Relaxed structures: CsMn2P2

Films of CsMn2P2 with (101) faces were cut to different thicknesses. Each has the bulk's composition, and bare surfaces. The in-plane lattice was held at the bulk's, and all atoms relaxed.

CsMn2P2 (I4/mmm), spin-polarized, relaxed in PBE (GPAW):
{"group": "I4/mmm", "cell": {"a": 3.818, "c": 14.814}, "sites": [["Cs", "2a", 0, 0, 0], ["Mn", "4d", 0, 0.5, 0.25], ["P", "4e", 0, 0, 0.3341]]}

The (101) surface of CsMn2P2 (I4/mmm), 3.7 Å film, spin-polarized, relaxed in PBE (GPAW):
5
Lattice="3.8188 0 0 -1.9094 7.6475 0 0 0 15.4656" pbc="T T F"
P 1.909 1.764 6.534
Mn 0 2.864 6.86
Cs 1.909 6.693 7.733
Mn 1.909 2.875 8.605
P 0 3.975 8.932

The (101) surface of CsMn2P2 (I4/mmm), 7.4 Å film, spin-polarized, relaxed in PBE (GPAW):
10
Lattice="3.8188 0 0 -1.9094 7.6475 0 0 0 19.1612" pbc="T T F"
P 1.909 2.038 6.516
Mn 0 3.042 7.018
Cs 1.909 6.802 7.429
Mn 1.909 2.719 8.745
P 0 3.942 9.116
P 1.909 0.843 10.045
Mn 0 2.067 10.416
Cs 1.909 5.631 11.732
Mn 1.909 1.743 12.143
P 0 2.747 12.646

The (101) surface of CsMn2P2 (I4/mmm), 11.1 Å film, spin-polarized, relaxed in PBE (GPAW):
15
Lattice="3.8188 0 0 -1.9094 7.6475 0 0 0 22.8567" pbc="T T F"
P 1.909 1.951 6.491
Mn 0 2.966 6.966
Cs 1.909 6.791 7.437
Mn 1.909 2.684 8.711
P 0 3.87 9.058
P 1.909 0.933 10.151
Mn 0 2.121 10.526
Cs 1.909 5.739 11.428
Mn 1.909 1.71 12.33
P 0 2.898 12.706
P 0 7.609 13.798
Mn 0 1.148 14.146
Cs 1.909 4.688 15.42
Mn 1.909 0.865 15.89
P 0 1.881 16.366
